Relaxed structures: NbMoSe3Te

Sheets with different numbers of (001) layers were taken from layered NbMoSe3Te, stacked as in the bulk. Indices refer to the conventional cell of the ordered crystal (Pmn21). Each sheet stands free in vacuum, and its atoms and in-plane lattice relaxed.

NbMoSe3Te (Pmn21), relaxed in rVV10:
{"group": "Pmn2_1", "cell": {"a": 3.489, "b": 6.043, "c": 13.339}, "sites": [["Mo", "2a", 0, 0.0838, 0.2528], ["Nb", "2a", 0, 0.4024, 0.755], ["Se", "2a", 0, 0.0693, 0.8795], ["Se", "2a", 0, 0.0731, 0.6275], ["Se", "2a", 0, 0.418, 0.3756], ["Te", "2a", 0, 0.4192, 0.1096]]}

A sheet of NbMoSe3Te (Pmn21), 1 layer, relaxed in r2SCAN+D3(BJ):
6
Lattice="3.449 0 0 0 5.9619 0 0 0 16.5999" pbc="T T F"
Te 0 3.464 6.505
Se 1.724 0.433 6.8
Nb 1.724 2.442 8.438
Mo 0 5.427 8.413
Se 0 3.461 10.031
Se 1.724 0.414 10.05

A sheet of NbMoSe3Te (Pmn21), 1 layer, relaxed in rVV10:
6
Lattice="3.4902 0 0 0 6.0352 0 0 0 16.5999" pbc="T T F"
Te 0 3.505 6.47
Se 1.745 0.441 6.766
Nb 1.745 2.47 8.44
Mo 0 5.494 8.412
Se 1.745 0.422 10.083
Se 0 3.502 10.067

A sheet of NbMoSe3Te (Pmn21), 2 layers, relaxed in r2SCAN+D3(BJ):
12
Lattice="3.4423 0 0 0 5.9558 0 0 0 23.2662" pbc="T T F"
Te 0 3.483 6.527
Se 1.721 0.45 6.817
Mo 0 5.445 8.441
Nb 1.721 2.45 8.458
Se 1.721 0.435 10.075
Se 0 3.477 10.052
Te 1.721 2.48 13.17
Se 0 5.502 13.424
Mo 1.721 0.496 15.047
Nb 0 3.517 15.087
Se 1.721 2.471 16.672
Se 0 5.53 16.702

A sheet of NbMoSe3Te (Pmn21), 2 layers, relaxed in rVV10:
12
Lattice="3.4854 0 0 0 6.0367 0 0 0 23.2662" pbc="T T F"
Te 0 3.535 6.458
Se 1.743 0.465 6.747
Nb 1.743 2.485 8.424
Mo 0 5.529 8.404
Se 1.743 0.449 10.076
Se 0 3.53 10.05
Te 1.743 2.509 13.166
Se 0 5.566 13.428
Mo 1.743 0.502 15.081
Nb 0 3.553 15.125
Se 1.743 2.5 16.746
Se 0 5.595 16.768

A sheet of NbMoSe3Te (Pmn21), 3 layers, relaxed in r2SCAN+D3(BJ):
18
Lattice="3.4407 0 0 0 5.9537 0 0 0 29.9326" pbc="T T F"
Te 0 3.474 6.56
Se 1.72 0.442 6.858
Nb 1.72 2.449 8.494
Mo 0 5.429 8.481
Se 1.72 0.43 10.108
Se 0 3.466 10.094
Te 1.72 2.478 13.205
Se 0 5.505 13.435
Mo 1.72 0.479 15.075
Nb 0 3.543 15.105
Se 1.72 2.468 16.679
Se 0 5.53 16.734
Te 0 3.461 19.796
Se 1.72 0.44 20.056
Nb 1.72 2.427 21.716
Mo 0 5.441 21.676
Se 1.72 0.412 23.331
Se 0 3.469 23.304

A sheet of NbMoSe3Te (Pmn21), 3 layers, relaxed in rVV10:
18
Lattice="3.4859 0 0 0 6.038 0 0 0 29.9326" pbc="T T F"
Te 0 3.523 6.451
Se 1.743 0.451 6.74
Nb 1.743 2.47 8.417
Mo 0 5.516 8.399
Se 0 3.515 10.043
Se 1.743 0.436 10.068
Te 1.743 2.51 13.164
Se 0 5.573 13.406
Mo 1.743 0.487 15.075
Nb 0 3.58 15.106
Se 1.743 2.5 16.719
Se 0 5.599 16.765
Te 0 3.514 19.843
Se 1.743 0.456 20.099
Nb 1.743 2.461 21.798
Mo 0 5.529 21.753
Se 1.743 0.425 23.446
Se 0 3.523 23.416
